Computed properties of Sr4AlGa3O10 (Fmm2)

Sr4AlGa3O10 was built from Ca2Al2O5 (Fmmm) by replacing 75% of the Al by Ga in an ordered pattern, then replacing Ca by Sr.

Structure relaxed by r2SCAN in our DFT code. Also run on that structure: the hybrid HSE06 (VASP). Relaxed separately: PBEsol (our DFT code).

Computing times, on virtual CPUs of a shared AMD EPYC server
Method | k-points | One run
r2SCAN (our DFT code) | 4×4×4 | 85 s on 1 CPU
PBEsol (our DFT code) | 4×4×4 | 49 s on 1 CPU
r2SCAN+rVV10 (our DFT code) | 4×4×4 | 44 s on 6 CPUs
TASK (VASP) | 4×4×4 | not given
HSE06 (VASP) | 2×2×2 | not given
DD-RSH-CAM (VASP) | 2×2×2 | not given
HSE06+BSE (VASP) | 5×5×5 | not given
One run is the wall time to compute the 18-atom cell from scratch, at fixed geometry with those k-points, plus any analysis of its bands, orbitals and charges, which differs between methods. One run of DD-RSH-CAM (VASP) leaves out the run for its permittivity. The time of a method with +BSE in its name includes its semilocal bands and screening, but not the run whose gap it borrows.

The crystal is orthorhombic (Fmm2). Its primitive cell in fractional coordinates:
a, b, c = 8.735, 8.683, 5.538 Å; α, β, γ = 71.97°, 70.95°, 37.08°
O 0.2512 0.2488 0.2488
O 0.7512 0.7488 0.7488
O 0.3305 0.6695 0.3476
O 0.6524 0.3476 0.6695
O 0.2584 0.257 0.7416
O 0.743 0.7416 0.257
O 0.8808 0.3341 0.1192
O 0.1252 0.6684 0.8748
O 0.3316 0.8748 0.6684
O 0.6659 0.1192 0.3341
Ga 0.0016 0.5002 0.9984
Ga 0.4998 0.9984 0.5002
Ga 0.6767 0.3233 0.3233
Al 0.3258 0.6742 0.6742
Sr 0.3759 0.9066 0.0905
Sr 0.627 0.0905 0.9066
Sr 0.9095 0.373 0.6241
Sr 0.0934 0.6241 0.373

At 0 K, r2SCAN finds no imaginary vibration at the zone centre, though the machine-learned potential MACE-MPA-0 finds it unstable, with imaginary vibration at the zone centre (down to 66i cm⁻¹).

Property | r2SCAN | HSE06 | PBEsol
Band gap (eV) | 2.59 | 3.68 | 1.99
Formation energy (eV/atom) | −2.702 | n/a | −2.532
Volume per atom (Å³) | 13.25 | n/a | 13.15
Mean static permittivity | n/a | n/a | 18.2

In r2SCAN the gap is direct; the valence edge is mainly O p; the conduction edge is mainly Ga s and O s. The hybrid DD-RSH-CAM in the program VASP disagrees on the band gap, giving 5.48 eV. Excitons were added by the Bethe-Salpeter equation (HSE06+BSE, in VASP), on r2SCAN bands moved rigidly to the gap of HSE06. The equation's k-mesh and limited bands can put its refractive index 5% off, or 10% near the absorption edge. HSE06's gap is often 1 to 3 eV too narrow in a wide-gap crystal, and about 1 eV in a thin film, which puts the excitons too low by as much, and an index up to 15% too high. In HSE06+BSE, the mean refractive index at 589 nm is 1.93.